Relaxed structures: HfPdNi2Ge2

Biaxial strain was applied to HfPdNi2Ge2 in the (001) plane. Positive strain is tensile. The atoms and the rest of the lattice relaxed, so that the only stress is the imposed one.

HfPdNi2Ge2 (P4mm), relaxed in r2SCAN (our DFT code):
{"group": "P4mm", "cell": {"a": 3.762, "c": 6.21}, "sites": [["Ge", "1a", 0, 0, 0.7658], ["Ge", "1b", 0.5, 0.5, 0.2401], ["Hf", "1a", 0, 0, 0.3386], ["Ni", "2c", 0, 0.5, 0.0027], ["Pd", "1b", 0.5, 0.5, 0.6501]]}

HfPdNi2Ge2 (P4mm), relaxed in LDA (VASP):
{"group": "P4mm", "cell": {"a": 3.696, "c": 6.152}, "sites": [["Ge", "1a", 0, 0, 0.7648], ["Ge", "1b", 0.5, 0.5, 0.2405], ["Hf", "1a", 0, 0, 0.3401], ["Ni", "2c", 0, 0.5, 0.0022], ["Pd", "1b", 0.5, 0.5, 0.6501]]}

HfPdNi2Ge2 (P4mm), +1% biaxial strain in the (001) plane, relaxed in r2SCAN (our DFT code):
{"group": "P4mm", "cell": {"a": 3.799, "c": 6.136}, "sites": [["Ge", "1a", 0, 0, 0.7668], ["Ge", "1b", 0.5, 0.5, 0.2399], ["Hf", "1a", 0, 0, 0.3352], ["Ni", "2c", 0, 0.5, 0.003], ["Pd", "1b", 0.5, 0.5, 0.6521]]}

HfPdNi2Ge2 (P4mm), +1% biaxial strain in the (001) plane, relaxed in PBEsol (our DFT code):
{"group": "P4mm", "cell": {"a": 3.759, "c": 6.153}, "sites": [["Ge", "1a", 0, 0, 0.7653], ["Ge", "1b", 0.5, 0.5, 0.2405], ["Hf", "1a", 0, 0, 0.3378], ["Ni", "2c", 0, 0.5, 0.0025], ["Pd", "1b", 0.5, 0.5, 0.6514]]}

HfPdNi2Ge2 (P4mm), +1% biaxial strain in the (001) plane, relaxed in LDA (VASP):
{"group": "P4mm", "cell": {"a": 3.733, "c": 6.075}, "sites": [["Ge", "1a", 0, 0, 0.7657], ["Ge", "1b", 0.5, 0.5, 0.2405], ["Hf", "1a", 0, 0, 0.3366], ["Ni", "2c", 0, 0.5, 0.0024], ["Pd", "1b", 0.5, 0.5, 0.6524]]}

HfPdNi2Ge2 (P4mm), +2% biaxial strain in the (001) plane, relaxed in r2SCAN (our DFT code):
{"group": "P4mm", "cell": {"a": 3.837, "c": 6.062}, "sites": [["Ge", "1a", 0, 0, 0.7683], ["Ge", "1b", 0.5, 0.5, 0.2391], ["Hf", "1a", 0, 0, 0.332], ["Ni", "2c", 0, 0.5, 0.0033], ["Pd", "1b", 0.5, 0.5, 0.6539]]}

HfPdNi2Ge2 (P4mm), +2% biaxial strain in the (001) plane, relaxed in PBEsol (our DFT code):
{"group": "P4mm", "cell": {"a": 3.796, "c": 6.081}, "sites": [["Ge", "1a", 0, 0, 0.7665], ["Ge", "1b", 0.5, 0.5, 0.2401], ["Hf", "1a", 0, 0, 0.3346], ["Ni", "2c", 0, 0.5, 0.0027], ["Pd", "1b", 0.5, 0.5, 0.6533]]}

HfPdNi2Ge2 (P4mm), +2% biaxial strain in the (001) plane, relaxed in LDA (VASP):
{"group": "P4mm", "cell": {"a": 3.77, "c": 6.004}, "sites": [["Ge", "1a", 0, 0, 0.7671], ["Ge", "1b", 0.5, 0.5, 0.2399], ["Hf", "1a", 0, 0, 0.3334], ["Ni", "2c", 0, 0.5, 0.0027], ["Pd", "1b", 0.5, 0.5, 0.6542]]}

HfPdNi2Ge2 (P4mm), +3% biaxial strain in the (001) plane, relaxed in r2SCAN (our DFT code):
{"group": "P4mm", "cell": {"a": 3.874, "c": 5.991}, "sites": [["Ge", "1a", 0, 0, 0.7701], ["Ge", "1b", 0.5, 0.5, 0.2381], ["Hf", "1a", 0, 0, 0.3291], ["Ni", "2c", 0, 0.5, 0.0035], ["Pd", "1b", 0.5, 0.5, 0.6557]]}

HfPdNi2Ge2 (P4mm), +3% biaxial strain in the (001) plane, relaxed in PBEsol (our DFT code):
{"group": "P4mm", "cell": {"a": 3.833, "c": 6.011}, "sites": [["Ge", "1a", 0, 0, 0.7681], ["Ge", "1b", 0.5, 0.5, 0.2393], ["Hf", "1a", 0, 0, 0.3316], ["Ni", "2c", 0, 0.5, 0.0029], ["Pd", "1b", 0.5, 0.5, 0.6551]]}

HfPdNi2Ge2 (P4mm), +3% biaxial strain in the (001) plane, relaxed in LDA (VASP):
{"group": "P4mm", "cell": {"a": 3.807, "c": 5.934}, "sites": [["Ge", "1a", 0, 0, 0.7687], ["Ge", "1b", 0.5, 0.5, 0.2389], ["Hf", "1a", 0, 0, 0.3306], ["Ni", "2c", 0, 0.5, 0.0029], ["Pd", "1b", 0.5, 0.5, 0.6561]]}

HfPdNi2Ge2 (P4mm), +3% biaxial strain in the (001) plane, other dimensions held, relaxed in r2SCAN (our DFT code):
{"group": "P4mm", "cell": {"a": 3.874, "c": 6.212}, "sites": [["Ge", "1a", 0, 0, 0.7683], ["Ge", "1b", 0.5, 0.5, 0.2385], ["Hf", "1a", 0, 0, 0.3323], ["Ni", "2c", 0, 0.5, 0.0048], ["Pd", "1b", 0.5, 0.5, 0.6514]]}

HfPdNi2Ge2 (P4mm), +3% biaxial strain in the (001) plane, other dimensions held, relaxed in PBEsol (our DFT code):
{"group": "P4mm", "cell": {"a": 3.833, "c": 6.229}, "sites": [["Ge", "1a", 0, 0, 0.7667], ["Ge", "1b", 0.5, 0.5, 0.2391], ["Hf", "1a", 0, 0, 0.3352], ["Ni", "2c", 0, 0.5, 0.004], ["Pd", "1b", 0.5, 0.5, 0.6509]]}

HfPdNi2Ge2 (P4mm), +3% biaxial strain in the (001) plane, other dimensions held, relaxed in LDA (VASP):
{"group": "P4mm", "cell": {"a": 3.807, "c": 6.151}, "sites": [["Ge", "1a", 0, 0, 0.7673], ["Ge", "1b", 0.5, 0.5, 0.2389], ["Hf", "1a", 0, 0, 0.3339], ["Ni", "2c", 0, 0.5, 0.0039], ["Pd", "1b", 0.5, 0.5, 0.652]]}
